Relaxed structures: CdIn2GeO6

In CdIn2GeO6 at 16 GPa, every Cd atom was replaced by Mg, Cu, Zn or Sn. Each began in the structure of CdIn2GeO6, and the atoms and the lattice relaxed at 16 GPa within its symmetry.

CdIn2GeO6 (P-6m2), at 16 GPa, relaxed in PBE (GPAW):
{"group": "P-6m2", "cell": {"a": 3.436, "c": 11.91}, "sites": [["Cd", "1c", "1/3", "2/3", 0], ["Ge", "1f", "2/3", "1/3", 0.5], ["In", "2g", 0, 0, 0.2496], ["O", "1a", 0, 0, 0], ["O", "1b", 0, 0, 0.5], ["O", "2h", "1/3", "2/3", 0.193], ["O", "2i", "2/3", "1/3", 0.35]]}

MgIn2GeO6 (P-6m2), at 16 GPa, relaxed in PBE (GPAW) (doubtful):
{"group": "P-6m2", "cell": {"a": 3.377, "c": 11.337}, "sites": [["Ge", "1f", "2/3", "1/3", 0.5], ["In", "2g", 0, 0, 0.2319], ["Mg", "1c", "1/3", "2/3", 0], ["O", "1a", 0, 0, 0], ["O", "1b", 0, 0, 0.5], ["O", "2h", "1/3", "2/3", 0.1759], ["O", "2i", "2/3", "1/3", 0.3435]]}

CuIn2GeO6 (P-6m2), at 16 GPa, spin-polarized, relaxed in PBE (GPAW) (doubtful):
{"group": "P-6m2", "cell": {"a": 3.37, "c": 11.35}, "sites": [["Cu", "1c", "1/3", "2/3", 0], ["Ge", "1f", "2/3", "1/3", 0.5], ["In", "2g", 0, 0, 0.2342], ["O", "1a", 0, 0, 0], ["O", "1b", 0, 0, 0.5], ["O", "2h", "1/3", "2/3", 0.1705], ["O", "2i", "2/3", "1/3", 0.3401]]}

ZnIn2GeO6 (P-6m2), at 16 GPa, relaxed in PBE (GPAW) (doubtful):
{"group": "P-6m2", "cell": {"a": 3.353, "c": 11.629}, "sites": [["Ge", "1f", "2/3", "1/3", 0.5], ["In", "2g", 0, 0, 0.238], ["O", "1a", 0, 0, 0], ["O", "1b", 0, 0, 0.5], ["O", "2h", "1/3", "2/3", 0.1779], ["O", "2i", "2/3", "1/3", 0.3462], ["Zn", "1c", "1/3", "2/3", 0]]}

SnIn2GeO6 (P-6m2), at 16 GPa, relaxed in PBE (GPAW) (doubtful):
{"group": "P-6m2", "cell": {"a": 3.44, "c": 12.038}, "sites": [["Ge", "1f", "2/3", "1/3", 0.5], ["In", "2g", 0, 0, 0.258], ["O", "1a", 0, 0, 0], ["O", "1b", 0, 0, 0.5], ["O", "2h", "1/3", "2/3", 0.1749], ["O", "2i", "2/3", "1/3", 0.3346], ["Sn", "1c", "1/3", "2/3", 0]]}
